Relaxed structures: Ni5Ga3

In Ni5Ga3, every Ga atom was replaced by Al, Si or Ge. Each began in the structure of Ni5Ga3, and the atoms and the lattice relaxed within its symmetry.

Ni5Ga3 (Cmmm), relaxed in TPSS (VASP):
{"group": "Cmmm", "cell": {"a": 6.694, "b": 7.444, "c": 3.706}, "sites": [["Ga", "2a", 0, 0, 0], ["Ga", "4j", 0, 0.2806, 0.5], ["Ni", "2b", 0, 0.5, 0], ["Ni", "4e", 0.25, 0.25, 0], ["Ni", "4h", 0.2258, 0, 0.5]]}

Ni5Al3 (Cmmm), relaxed in PBE (SIESTA):
{"group": "Cmmm", "cell": {"a": 6.579, "b": 7.5, "c": 3.782}, "sites": [["Al", "2a", 0, 0, 0], ["Al", "4j", 0, 0.2789, 0.5], ["Ni", "2b", 0, 0.5, 0], ["Ni", "4e", 0.25, 0.25, 0], ["Ni", "4h", 0.2233, 0, 0.5]]}

Ni5Si3 (Cmmm), relaxed in TPSS (VASP):
{"group": "Cmmm", "cell": {"a": 6.321, "b": 7.349, "c": 3.687}, "sites": [["Ni", "2b", 0, 0.5, 0], ["Ni", "4e", 0.25, 0.25, 0], ["Ni", "4h", 0.2049, 0, 0.5], ["Si", "2a", 0, 0, 0], ["Si", "4j", 0, 0.2911, 0.5]]}

Ni5Si3 (Cmmm), relaxed in PBE (SIESTA):
{"group": "Cmmm", "cell": {"a": 6.326, "b": 7.483, "c": 3.737}, "sites": [["Ni", "2b", 0, 0.5, 0], ["Ni", "4e", 0.25, 0.25, 0], ["Ni", "4h", 0.2032, 0, 0.5], ["Si", "2a", 0, 0, 0], ["Si", "4j", 0, 0.2936, 0.5]]}

Ni5Ge3 (Cmmm), relaxed in PBEsol (VASP):
{"group": "Cmmm", "cell": {"a": 6.416, "b": 7.64, "c": 3.806}, "sites": [["Ge", "2a", 0, 0, 0], ["Ge", "4j", 0, 0.2987, 0.5], ["Ni", "2b", 0, 0.5, 0], ["Ni", "4e", 0.25, 0.25, 0], ["Ni", "4h", 0.2032, 0, 0.5]]}

Ni5Ge3 (Cmmm), relaxed in PBE (SIESTA):
{"group": "Cmmm", "cell": {"a": 6.433, "b": 7.842, "c": 3.883}, "sites": [["Ge", "2a", 0, 0, 0], ["Ge", "4j", 0, 0.2997, 0.5], ["Ni", "2b", 0, 0.5, 0], ["Ni", "4e", 0.25, 0.25, 0], ["Ni", "4h", 0.2033, 0, 0.5]]}

Ni5Al3 (Cmmm), held on the lattice of Ni5Ga3, relaxed in PBEsol (VASP):
{"group": "Cmmm", "cell": {"a": 6.669, "b": 7.427, "c": 3.697}, "sites": [["Al", "2a", 0, 0, 0], ["Al", "4j", 0, 0.2796, 0.5], ["Ni", "2b", 0, 0.5, 0], ["Ni", "4e", 0.25, 0.25, 0], ["Ni", "4h", 0.2251, 0, 0.5]]}

Ni5Al3 (Cmmm), held on the lattice of Ni5Ga3, relaxed in PBE (SIESTA):
{"group": "Cmmm", "cell": {"a": 6.723, "b": 7.569, "c": 3.773}, "sites": [["Al", "2a", 0, 0, 0], ["Al", "4j", 0, 0.28, 0.5], ["Ni", "2b", 0, 0.5, 0], ["Ni", "4e", 0.25, 0.25, 0], ["Ni", "4h", 0.2235, 0, 0.5]]}
